Relaxed structures: UFeC2

In UFeC2, one U atom in 8 was replaced by Zr or Lu. All runs used one cell of 32 atoms, in which the atoms and the lattice relaxed.

UFeC2 (P4/nmm), relaxed in r2SCAN:
{"group": "P4/nmm", "origin": 2, "cell": {"a": 3.518, "c": 7.028}, "sites": [["C", "2c", 0.25, 0.25, 0.6402], ["C", "2c", 0.25, 0.25, 0.8526], ["Fe", "2a", 0.25, 0.75, 0], ["U", "2c", 0.25, 0.25, 0.3121]]}

UFeC2 (P4/nmm), relaxed in PBEsol:
{"group": "P4/nmm", "origin": 2, "cell": {"a": 3.473, "c": 7.058}, "sites": [["C", "2c", 0.25, 0.25, 0.6386], ["C", "2c", 0.25, 0.25, 0.8504], ["Fe", "2a", 0.25, 0.75, 0], ["U", "2c", 0.25, 0.25, 0.3143]]}

Zr substituting for U in UFeC2 (P4/nmm), 1 in 8, relaxed in r2SCAN:
{"group": "I4mm", "cell": {"a": 6.987, "c": 14.132}, "sites": [["C", "2a", 0, 0, 0.3213], ["C", "2a", 0, 0, 0.4258], ["C", "2a", 0, 0, 0.8266], ["C", "2a", 0, 0, 0.9324], ["C", "4b", 0, 0.5, 0.3231], ["C", "4b", 0, 0.5, 0.4296], ["C", "8c", 0.2472, 0.2472, 0.571], ["C", "8c", 0.2476, 0.2476, 0.6767], ["Fe", "8d", 0, 0.2452, 0.75], ["Fe", "8d", 0, 0.2512, 0.2495], ["U", "2a", 0, 0, 0.0947], ["U", "4b", 0, 0.5, 0.0944], ["U", "8c", 0.2491, 0.2491, 0.408], ["Zr", "2a", 0, 0, 0.584]]}

Zr substituting for U in UFeC2 (P4/nmm), 1 in 8, relaxed in PBEsol:
{"group": "I4mm", "cell": {"a": 6.912, "c": 14.149}, "sites": [["C", "2a", 0, 0, 0.3225], ["C", "2a", 0, 0, 0.4268], ["C", "2a", 0, 0, 0.8269], ["C", "2a", 0, 0, 0.9326], ["C", "4b", 0, 0.5, 0.3239], ["C", "4b", 0, 0.5, 0.4303], ["C", "8c", 0.2473, 0.2473, 0.5703], ["C", "8c", 0.2484, 0.2484, 0.676], ["Fe", "8d", 0, 0.2458, 0.7497], ["Fe", "8d", 0, 0.2508, 0.2496], ["U", "2a", 0, 0, 0.0933], ["U", "4b", 0, 0.5, 0.0935], ["U", "8c", 0.2493, 0.2493, 0.4089], ["Zr", "2a", 0, 0, 0.5842]]}

Lu substituting for U in UFeC2 (P4/nmm), 1 in 8, relaxed in r2SCAN:
{"group": "I4mm", "cell": {"a": 6.997, "c": 14.17}, "sites": [["C", "2a", 0, 0, 0.3195], ["C", "2a", 0, 0, 0.4228], ["C", "2a", 0, 0, 0.8264], ["C", "2a", 0, 0, 0.9322], ["C", "4b", 0, 0.5, 0.3233], ["C", "4b", 0, 0.5, 0.4296], ["C", "8c", 0.2476, 0.2476, 0.6768], ["C", "8c", 0.2497, 0.2497, 0.5713], ["Fe", "8d", 0, 0.2457, 0.7509], ["Fe", "8d", 0, 0.2518, 0.2491], ["Lu", "2a", 0, 0, 0.5836], ["U", "2a", 0, 0, 0.095], ["U", "4b", 0, 0.5, 0.0942], ["U", "8c", 0.2492, 0.2492, 0.4085]]}

Lu substituting for U in UFeC2 (P4/nmm), 1 in 8, relaxed in PBEsol:
{"group": "I4mm", "cell": {"a": 6.921, "c": 14.178}, "sites": [["C", "2a", 0, 0, 0.3205], ["C", "2a", 0, 0, 0.4239], ["C", "2a", 0, 0, 0.827], ["C", "2a", 0, 0, 0.9326], ["C", "4b", 0, 0.5, 0.3241], ["C", "4b", 0, 0.5, 0.4303], ["C", "8c", 0.2483, 0.2483, 0.676], ["C", "8c", 0.2499, 0.2499, 0.5705], ["Fe", "8d", 0, 0.2461, 0.7506], ["Fe", "8d", 0, 0.2515, 0.2492], ["Lu", "2a", 0, 0, 0.5839], ["U", "2a", 0, 0, 0.0938], ["U", "4b", 0, 0.5, 0.0933], ["U", "8c", 0.2494, 0.2494, 0.4094]]}
